Relaxed structures: Cu7Ag

In Cu7Ag, every Ag atom was replaced by Al, Ti, Co or Au. Each began in the structure of Cu7Ag, and the atoms and the lattice relaxed within its symmetry.

AlCu7 (P-6m2), relaxed in r2SCAN (VASP):
{"group": "P-6m2", "cell": {"a": 5.112, "c": 4.164}, "sites": [["Al", "1e", "2/3", "1/3", 0], ["Cu", "1d", "1/3", "2/3", 0.5], ["Cu", "3j", 0.1665, 0.3331, 0], ["Cu", "3k", 0.3312, 0.1656, 0.5]]}

TiCu7 (P-6m2), relaxed in r2SCAN (VASP):
{"group": "P-6m2", "cell": {"a": 5.146, "c": 4.235}, "sites": [["Cu", "1f", "2/3", "1/3", 0.5], ["Cu", "3j", 0.5008, 0.0015, 0], ["Cu", "3k", 0.1697, 0.3395, 0.5], ["Ti", "1a", 0, 0, 0]]}

TiCu7 (P-6m2), relaxed in PBEsol (VASP):
{"group": "P-6m2", "cell": {"a": 5.121, "c": 4.22}, "sites": [["Cu", "1e", "2/3", "1/3", 0], ["Cu", "3j", 0.1694, 0.3388, 0], ["Cu", "3k", 0.5007, 0.0014, 0.5], ["Ti", "1b", 0, 0, 0.5]]}

CoCu7 (P-6m2), spin-polarized, relaxed in r2SCAN (VASP):
{"group": "P-6m2", "cell": {"a": 5.047, "c": 4.162}, "sites": [["Co", "1a", 0, 0, 0], ["Cu", "1f", "2/3", "1/3", 0.5], ["Cu", "3j", 0.0011, 0.5006, 0], ["Cu", "3k", 0.1664, 0.3329, 0.5]]}

CoCu7 (P-6m2), spin-polarized, relaxed in PBEsol (VASP):
{"group": "P-6m2", "cell": {"a": 5.021, "c": 4.114}, "sites": [["Co", "1a", 0, 0, 0], ["Cu", "1f", "2/3", "1/3", 0.5], ["Cu", "3j", 0.0013, 0.5007, 0], ["Cu", "3k", 0.1648, 0.3296, 0.5]]}

CoCu7 (P-6m2), held on the lattice of Cu7Ag, spin-polarized, relaxed in r2SCAN (VASP):
{"group": "P-6m2", "cell": {"a": 5.194, "c": 4.205}, "sites": [["Co", "1a", 0, 0, 0], ["Cu", "1f", "2/3", "1/3", 0.5], ["Cu", "3j", 0.0012, 0.5006, 0], ["Cu", "3k", 0.1666, 0.3333, 0.5]]}

CoCu7 (P-6m2), held on the lattice of Cu7Ag, spin-polarized, relaxed in PBEsol (VASP):
{"group": "P-6m2", "cell": {"a": 5.165, "c": 4.188}, "sites": [["Co", "1b", 0, 0, 0.5], ["Cu", "1e", "2/3", "1/3", 0], ["Cu", "3j", 0.1642, 0.3284, 0], ["Cu", "3k", 0.0016, 0.5008, 0.5]]}
